Crystal record: FeVN2Cl2 (P-6m2)

FeVN2Cl2 was built from CrVN2Cl2 (P-6m2; itself made from MoS2 by substitution) by replacing Cr by Fe.

VASP relaxed the cell in rev-vdW-DF2, with PBE PAW potentials (N, Cl, V_sv, Fe), a 520 eV cutoff, Gaussian smearing of 0.1 eV.

Computing times, on virtual CPUs of a shared server
Method | k-points | One run
rev-vdW-DF2 (VASP) | 14×14×4 | 2.9 min on 6 CPUs
One run is the wall time to compute the 6-atom cell from scratch, at fixed geometry with those k-points, plus any analysis of its bands, orbitals and charges, which differs between methods.

The density of states is a broadened average over interpolated bands, and can be 20% or more from the value at the Fermi level itself. The spins were started parallel, and another order may lie lower.

Hexagonal, P-6m2 (No. 187), with a = 3.172 Å, c = 10.531 Å
N 2i (2/3, 1/3, 0.4278)
Cl 2h (1/3, 2/3, 0.1495)
V 1d (1/3, 2/3, 1/2)
Fe 1e (2/3, 1/3, 0)

Property | rev-vdW-DF2
Formation energy (eV/atom) | −0.474
Spin moment per atom (μB) | 0.75
Volume per atom (Å³) | 15.30
Density of states at E_F (states/eV per atom) | 0.44

It has no band gap in rev-vdW-DF2, and the states at the Fermi level are mainly V d and Fe d.